Relaxed structures: Cd5ZnTe6

Films of Cd5ZnTe6 with (10-10) faces were cut to different thicknesses. Each has the bulk's composition, and bare surfaces. Indices refer to the conventional cell of the ordered crystal (P31m). On the hexagonal axes of the simpler crystal in which Zn and Cd aren't told apart, (10-10) is of the type {11-20}. The in-plane lattice was held at the bulk's, and all atoms relaxed.

Cd5ZnTe6 (P31m), relaxed in HSE06:
{"group": "P31m", "cell": {"a": 7.941, "c": 7.52}, "sites": [["Cd", "2b", "1/3", "2/3", 0.4995], ["Cd", "3c", 0, 0.6721, 0.0015], ["Te", "1a", 0, 0, 0.8547], ["Te", "2b", "1/3", "2/3", 0.8775], ["Te", "3c", 0, 0.682, 0.3795], ["Zn", "1a", 0, 0, 0.4985]]}

The (10-10) surface of Cd5ZnTe6 (P31m), 6.8 Å film, relaxed in HSE06:
12
Lattice="7.9405 0 0 0 7.5205 0 0 0 17.5292" pbc="T T F"
Te 7.441 6.569 6.27
Te 4.416 2.812 6.438
Cd 5.016 0.164 6.963
Cd 6.882 3.954 6.965
Te 0.763 2.744 8.765
Zn 3.394 3.576 8.765
Te 3.314 6.331 8.765
Cd 0.603 7.355 8.765
Cd 5.016 0.164 10.566
Cd 6.882 3.954 10.564
Te 4.416 2.812 11.092
Te 7.441 6.569 11.259

The (10-10) surface of Cd5ZnTe6 (P31m), 6.8 Å film, relaxed in PBEsol:
12
Lattice="7.8447 0 0 0 7.4382 0 0 0 17.5292" pbc="T T F"
Te 7.359 6.497 6.283
Te 4.354 2.782 6.457
Cd 4.967 0.166 7.025
Cd 6.791 3.917 7.025
Te 0.783 2.706 8.765
Zn 3.373 3.539 8.765
Te 3.248 6.245 8.765
Cd 0.568 7.275 8.765
Cd 4.967 0.166 10.504
Cd 6.791 3.917 10.504
Te 4.354 2.782 11.072
Te 7.359 6.497 11.246

The (10-10) surface of Cd5ZnTe6 (P31m), 6.8 Å film, relaxed in r2SCAN:
12
Lattice="7.9257 0 0 0 7.5137 0 0 0 17.5292" pbc="T T F"
Te 7.431 6.563 6.265
Te 4.4 2.81 6.447
Cd 5.017 0.168 6.993
Cd 6.861 3.958 6.994
Te 0.778 2.738 8.765
Zn 3.394 3.571 8.765
Te 3.299 6.309 8.765
Cd 0.591 7.345 8.765
Cd 5.017 0.168 10.536
Cd 6.861 3.958 10.535
Te 4.4 2.81 11.082
Te 7.431 6.563 11.265

The (10-10) surface of Cd5ZnTe6 (P31m), 13.6 Å film, relaxed in HSE06:
24
Lattice="7.9405 0 0 0 7.5205 0 0 0 24.3229" pbc="T T F"
Te 7.403 6.61 6.168
Te 4.464 2.861 6.417
Cd 5.045 0.23 7.024
Cd 6.887 4.041 7.04
Cd 0.661 7.456 8.564
Zn 3.345 3.67 8.658
Te 3.298 6.379 8.734
Te 0.786 2.797 8.764
Te 4.564 2.787 10.891
Te 7.274 6.545 10.94
Cd 4.582 7.454 11.039
Cd 7.274 3.694 11.062
Cd 3.304 3.694 13.26
Cd 0.612 7.454 13.284
Te 0.594 2.787 13.432
Te 3.304 6.545 13.383
Te 4.756 2.797 15.559
Te 7.269 6.379 15.589
Zn 7.315 3.67 15.665
Cd 4.631 7.456 15.759
Cd 1.075 0.23 17.299
Cd 2.917 4.041 17.283
Te 0.493 2.861 17.906
Te 3.433 6.61 18.155

The (10-10) surface of Cd5ZnTe6 (P31m), 13.6 Å film, relaxed in PBEsol:
24
Lattice="7.8447 0 0 0 7.4382 0 0 0 24.3229" pbc="T T F"
Te 7.319 6.537 6.216
Te 4.407 2.829 6.485
Cd 5 0.229 7.128
Cd 6.8 4.007 7.137
Cd 0.637 7.377 8.6
Zn 3.317 3.631 8.706
Te 0.796 2.762 8.813
Te 3.242 6.297 8.782
Te 4.506 2.757 10.905
Te 7.183 6.473 10.95
Cd 4.521 7.375 11.049
Cd 7.184 3.653 11.07
Cd 3.261 3.653 13.252
Cd 0.599 7.375 13.273
Te 0.584 2.757 13.417
Te 3.26 6.473 13.373
Te 4.718 2.762 15.509
Te 7.165 6.297 15.541
Zn 7.239 3.631 15.617
Cd 4.559 7.377 15.723
Cd 1.078 0.229 17.195
Cd 2.878 4.007 17.185
Te 0.484 2.829 17.838
Te 3.397 6.537 18.107

The (10-10) surface of Cd5ZnTe6 (P31m), 13.6 Å film, relaxed in r2SCAN:
24
Lattice="7.9257 0 0 0 7.5137 0 0 0 24.3229" pbc="T T F"
Te 7.393 6.605 6.164
Te 4.451 2.859 6.437
Cd 5.051 0.236 7.065
Cd 6.867 4.051 7.079
Cd 0.655 7.45 8.563
Zn 3.343 3.665 8.668
Te 3.286 6.359 8.741
Te 0.798 2.793 8.774
Te 4.552 2.784 10.886
Te 7.257 6.538 10.937
Cd 4.566 7.447 11.039
Cd 7.261 3.688 11.064
Cd 3.298 3.688 13.259
Cd 0.603 7.447 13.284
Te 0.589 2.784 13.437
Te 3.294 6.538 13.386
Te 4.761 2.793 15.549
Te 7.249 6.359 15.582
Zn 7.306 3.665 15.655
Cd 4.618 7.45 15.76
Cd 2.904 4.051 17.244
Cd 1.088 0.236 17.257
Te 0.489 2.859 17.886
Te 3.43 6.605 18.159

The (10-10) surface of Cd5ZnTe6 (P31m), 20.4 Å film, relaxed in HSE06:
36
Lattice="7.9405 0 0 0 7.5205 0 0 0 31.1166" pbc="T T F"
Te 7.42 6.63 6.127
Te 4.471 2.885 6.387
Cd 5.058 0.251 6.963
Cd 6.897 4.064 7.002
Cd 0.664 7.476 8.532
Zn 3.355 3.687 8.633
Te 0.792 2.817 8.729
Te 3.303 6.398 8.661
Te 4.562 2.813 10.874
Te 7.283 6.568 10.911
Cd 4.594 7.48 10.949
Cd 7.272 3.718 11.019
Cd 3.3 3.712 13.264
Te 3.29 6.556 13.27
Cd 0.613 7.481 13.273
Te 0.594 2.806 13.39
Te 4.741 2.812 15.558
Zn 7.259 3.713 15.558
Te 7.271 6.392 15.558
Cd 4.664 7.49 15.558
Te 0.594 2.806 17.726
Te 3.29 6.556 17.847
Cd 0.613 7.481 17.844
Cd 3.3 3.712 17.852
Cd 7.272 3.718 20.098
Te 4.562 2.813 20.242
Te 7.283 6.568 20.206
Cd 4.594 7.48 20.168
Te 0.792 2.817 22.387
Zn 3.355 3.687 22.483
Te 3.303 6.398 22.455
Cd 0.664 7.476 22.585
Cd 6.897 4.064 24.114
Cd 5.058 0.251 24.153
Te 4.471 2.885 24.73
Te 7.42 6.63 24.989

The (10-10) surface of Cd5ZnTe6 (P31m), 20.4 Å film, relaxed in PBEsol:
36
Lattice="7.8447 0 0 0 7.4382 0 0 0 31.1166" pbc="T T F"
Te 7.339 6.554 6.218
Te 4.414 2.852 6.498
Cd 5.015 0.249 7.107
Cd 6.809 4.029 7.145
Cd 0.64 7.396 8.612
Zn 3.326 3.646 8.724
Te 3.247 6.313 8.745
Te 0.802 2.781 8.823
Te 4.505 2.78 10.931
Te 7.193 6.495 10.964
Cd 4.534 7.399 10.994
Cd 7.182 3.675 11.072
Cd 3.257 3.675 13.294
Te 3.25 6.487 13.297
Cd 0.603 7.405 13.3
Te 0.582 2.779 13.423
Te 4.687 2.785 15.558
Zn 7.168 3.675 15.558
Te 7.185 6.316 15.558
Cd 4.612 7.414 15.558
Te 0.582 2.779 17.694
Cd 3.257 3.675 17.823
Te 3.25 6.487 17.82
Cd 0.603 7.405 17.817
Cd 7.182 3.675 20.045
Cd 4.534 7.399 20.123
Te 4.505 2.78 20.185
Te 7.193 6.495 20.152
Te 0.802 2.781 22.294
Zn 3.326 3.646 22.392
Te 3.247 6.313 22.372
Cd 0.64 7.396 22.505
Cd 5.015 0.249 24.009
Cd 6.809 4.029 23.972
Te 4.414 2.852 24.619
Te 7.339 6.554 24.898

The (10-10) surface of Cd5ZnTe6 (P31m), 20.4 Å film, relaxed in r2SCAN:
36
Lattice="7.9257 0 0 0 7.5137 0 0 0 31.1166" pbc="T T F"
Te 7.412 6.623 6.13
Te 4.46 2.882 6.414
Cd 5.066 0.255 7.009
Cd 6.877 4.072 7.049
Cd 0.658 7.47 8.538
Te 0.805 2.814 8.748
Zn 3.353 3.683 8.65
Te 3.291 6.376 8.671
Te 4.55 2.81 10.877
Te 7.267 6.563 10.915
Cd 4.579 7.473 10.95
Cd 7.259 3.713 11.028
Cd 3.292 3.71 13.269
Te 3.282 6.552 13.274
Cd 0.606 7.477 13.278
Te 0.587 2.805 13.404
Te 4.74 2.812 15.558
Zn 7.244 3.71 15.558
Te 7.257 6.373 15.558
Cd 4.659 7.487 15.558
Te 0.587 2.805 17.712
Cd 3.292 3.71 17.848
Te 3.282 6.552 17.843
Cd 0.606 7.477 17.839
Cd 7.259 3.713 20.089
Te 4.55 2.81 20.239
Te 7.267 6.563 20.201
Cd 4.579 7.473 20.167
Te 0.805 2.814 22.369
Te 3.291 6.376 22.446
Zn 3.353 3.683 22.466
Cd 0.658 7.47 22.578
Cd 5.066 0.255 24.107
Cd 6.877 4.072 24.068
Te 4.46 2.882 24.703
Te 7.412 6.623 24.987
